Relaxed structures: TiSiN2O

In TiSiN2O, one Si atom in 6 was replaced by Al, Ge or In. All runs used one cell of 30 atoms, in which the atoms and the lattice relaxed.

Al substituting for Si in TiSiN2O (Cc), 1 in 6, relaxed in PBEsol:
30
Lattice="-5.1071 -4.7929 2.9027 -5.1456 4.8099 2.8926 -5.1461 0.0176 -5.8296" pbc="T T T"
N -8.319 -2.687 -3.611
N -8.172 2.793 -3.536
N -10.738 2.696 -2.366
N -10.954 -2.565 -2.183
Si -9.078 3.129 -2.094
Ti -9.121 -3.107 -1.986
O -11.376 -0.056 -1.135
O -6.33 -0.082 -1.148
Ti -6.551 1.703 -0.967
Si -11.604 -1.653 -0.862
Ti -11.659 1.722 -0.944
Si -6.517 -1.686 -0.848
N -8.387 2.186 -0.807
N -8.2 -2.062 -0.664
N -10.719 -2.098 0.571
N -5.708 -2.106 0.613
N -10.93 2.235 0.745
N -5.816 2.207 0.699
Si -9.051 -1.676 0.802
Al -3.927 -1.661 0.868
Ti -9.096 1.716 0.905
Ti -3.965 1.761 0.925
O -8.892 -0.08 1.123
O -14.07 -0.081 1.198
O -3.707 0.046 1.181
O -6.308 4.704 1.744
Ti -6.544 -3.11 1.964
Si -6.493 3.101 2.027
N -8.372 -2.603 2.097
N -8.143 2.678 2.216

Ge substituting for Si in TiSiN2O (Cc), 1 in 6, relaxed in PBEsol:
30
Lattice="-5.0939 -4.7922 2.9152 -5.1133 4.7916 2.9095 -5.1157 0.0048 -5.8458" pbc="T T T"
N -8.295 -2.679 -3.632
N -8.145 2.78 -3.557
N -10.691 2.677 -2.347
N -10.907 -2.595 -2.179
Si -9.028 3.108 -2.1
Ti -9.088 -3.117 -1.965
O -11.318 -0.079 -1.154
O -6.277 -0.098 -1.172
O -1.155 -0.094 -1.143
Ti -6.503 1.689 -0.965
Si -11.561 -1.672 -0.858
Si -6.481 -1.692 -0.859
Ti -11.577 1.694 -0.937
N -8.339 2.151 -0.819
N -8.145 -2.1 -0.636
N -10.681 -2.116 0.575
N -5.674 -2.088 0.628
N -5.796 2.191 0.724
Si -9.018 -1.696 0.813
N -10.866 2.188 0.759
Ge -3.912 -1.691 0.853
Ti -9.045 1.684 0.883
Ti -3.96 1.758 0.938
O -8.837 -0.101 1.13
O -13.979 -0.102 1.207
O -3.658 0.015 1.231
Ti -6.539 -3.108 1.996
N -8.359 -2.618 2.133
Si -6.449 3.098 2.052
N -8.115 2.68 2.227
